Relaxed structures: Ta4Zn5

The amount of Ag in Ta4Zn5 was varied, by putting it in place of one Zn atom (12-fold site) in cells of 27, 18 and 9 atoms. In each cell the atoms and the lattice relaxed.

Ag substituting for Zn (12-fold site) in Ta4Zn5 (I4/mmm), 6.67% Ag, relaxed in PBE (VASP):
{"group": "I4/mmm", "cell": {"a": 9.268, "c": 10.39}, "sites": [["Ag", "2a", 0, 0, 0], ["Ta", "8i", 0, 0.3359, 0], ["Ta", "16n", 0, 0.3306, 0.3323], ["Zn", "4e", 0, 0, 0.3296], ["Zn", "8h", 0.1691, 0.1691, 0.5], ["Zn", "16m", 0.1724, 0.1724, 0.1645]]}

Ag substituting for Zn (12-fold site) in Ta4Zn5 (I4/mmm), 10% Ag, relaxed in PBE (VASP):
{"group": "C2/m", "cell": {"a": 9.921, "b": 9.296, "c": 6.91, "beta": 110.41}, "sites": [["Ag", "2a", 0, 0, 0], ["Ta", "4g", 0, 0.335, 0], ["Ta", "4h", 0, 0.3313, 0.5], ["Ta", "4i", 0.1652, 0.5, 0.8313], ["Ta", "4i", 0.1687, 0.5, 0.3356], ["Zn", "2c", 0, 0, 0.5], ["Zn", "8j", 0.1714, 0.171, 0.8372], ["Zn", "8j", 0.1716, 0.172, 0.3343]]}

Ag substituting for Zn (12-fold site) in Ta4Zn5 (I4/mmm), 20% Ag, relaxed in PBE (VASP):
{"group": "I4/mmm", "cell": {"a": 9.389, "c": 3.422}, "sites": [["Ag", "2a", 0, 0, 0], ["Ta", "8i", 0, 0.335, 0], ["Zn", "8h", 0.1719, 0.1719, 0.5]]}
